Relaxed structures: Ti3GaC

In Ti3GaC, every Ga atom was replaced by Si, Zn or Sn. Each began in the structure of Ti3GaC, and the atoms and the lattice relaxed within its symmetry.

Ti3GaC (Pm-3m), relaxed in SG4 (VASP):
{"group": "Pm-3m", "cell": {"a": 4.121}, "sites": [["C", "1b", 0.5, 0.5, 0.5], ["Ga", "1a", 0, 0, 0], ["Ti", "3c", 0, 0.5, 0.5]]}

Ti3GaC (Pm-3m), relaxed in rSCAN (VASP):
{"group": "Pm-3m", "cell": {"a": 4.145}, "sites": [["C", "1b", 0.5, 0.5, 0.5], ["Ga", "1a", 0, 0, 0], ["Ti", "3c", 0, 0.5, 0.5]]}

Ti3SiC (Pm-3m), unstable to distortion according to a learned potential, relaxed in SG4 (VASP):
{"group": "Pm-3m", "cell": {"a": 4.085}, "sites": [["C", "1b", 0.5, 0.5, 0.5], ["Si", "1a", 0, 0, 0], ["Ti", "3c", 0, 0.5, 0.5]]}

Ti3SiC (Pm-3m), unstable to distortion according to a learned potential, relaxed in rSCAN (VASP):
{"group": "Pm-3m", "cell": {"a": 4.111}, "sites": [["C", "1b", 0.5, 0.5, 0.5], ["Si", "1a", 0, 0, 0], ["Ti", "3c", 0, 0.5, 0.5]]}

Ti3SiC (Pm-3m), unstable to distortion according to a learned potential, relaxed in HSE06 (our DFT code):
{"group": "Pm-3m", "cell": {"a": 4.091}, "sites": [["C", "1b", 0.5, 0.5, 0.5], ["Si", "1a", 0, 0, 0], ["Ti", "3c", 0, 0.5, 0.5]]}

Ti3ZnC (Pm-3m), relaxed in PBEsol (our DFT code):
{"group": "Pm-3m", "cell": {"a": 4.121}, "sites": [["C", "1b", 0.5, 0.5, 0.5], ["Ti", "3c", 0, 0.5, 0.5], ["Zn", "1a", 0, 0, 0]]}

Ti3ZnC (Pm-3m), relaxed in SG4 (VASP):
{"group": "Pm-3m", "cell": {"a": 4.124}, "sites": [["C", "1b", 0.5, 0.5, 0.5], ["Ti", "3c", 0, 0.5, 0.5], ["Zn", "1a", 0, 0, 0]]}

Ti3ZnC (Pm-3m), relaxed in rSCAN (VASP):
{"group": "Pm-3m", "cell": {"a": 4.147}, "sites": [["C", "1b", 0.5, 0.5, 0.5], ["Ti", "3c", 0, 0.5, 0.5], ["Zn", "1a", 0, 0, 0]]}

Ti3ZnC (Pm-3m), relaxed in HSE06 (our DFT code):
{"group": "Pm-3m", "cell": {"a": 4.136}, "sites": [["C", "1b", 0.5, 0.5, 0.5], ["Ti", "3c", 0, 0.5, 0.5], ["Zn", "1a", 0, 0, 0]]}

Ti3SnC (Pm-3m), relaxed in SG4 (VASP):
{"group": "Pm-3m", "cell": {"a": 4.198}, "sites": [["C", "1b", 0.5, 0.5, 0.5], ["Sn", "1a", 0, 0, 0], ["Ti", "3c", 0, 0.5, 0.5]]}

Ti3SnC (Pm-3m), relaxed in rSCAN (VASP):
{"group": "Pm-3m", "cell": {"a": 4.227}, "sites": [["C", "1b", 0.5, 0.5, 0.5], ["Sn", "1a", 0, 0, 0], ["Ti", "3c", 0, 0.5, 0.5]]}

Ti3SiC (Pm-3m), held on the lattice of Ti3GaC, relaxed in r2SCAN (our DFT code):
{"group": "Pm-3m", "cell": {"a": 4.146}, "sites": [["C", "1b", 0.5, 0.5, 0.5], ["Si", "1a", 0, 0, 0], ["Ti", "3c", 0, 0.5, 0.5]]}

Ti3SiC (Pm-3m), held on the lattice of Ti3GaC, relaxed in PBEsol (our DFT code):
{"group": "Pm-3m", "cell": {"a": 4.118}, "sites": [["C", "1b", 0.5, 0.5, 0.5], ["Si", "1a", 0, 0, 0], ["Ti", "3c", 0, 0.5, 0.5]]}

Ti3SiC (Pm-3m), held on the lattice of Ti3GaC, relaxed in SG4 (VASP):
{"group": "Pm-3m", "cell": {"a": 4.121}, "sites": [["C", "1b", 0.5, 0.5, 0.5], ["Si", "1a", 0, 0, 0], ["Ti", "3c", 0, 0.5, 0.5]]}

Ti3SiC (Pm-3m), held on the lattice of Ti3GaC, relaxed in rSCAN (VASP):
{"group": "Pm-3m", "cell": {"a": 4.145}, "sites": [["C", "1b", 0.5, 0.5, 0.5], ["Si", "1a", 0, 0, 0], ["Ti", "3c", 0, 0.5, 0.5]]}

Ti3SiC (Pm-3m), held on the lattice of Ti3GaC, relaxed in HSE06 (our DFT code):
{"group": "Pm-3m", "cell": {"a": 4.128}, "sites": [["C", "1b", 0.5, 0.5, 0.5], ["Si", "1a", 0, 0, 0], ["Ti", "3c", 0, 0.5, 0.5]]}
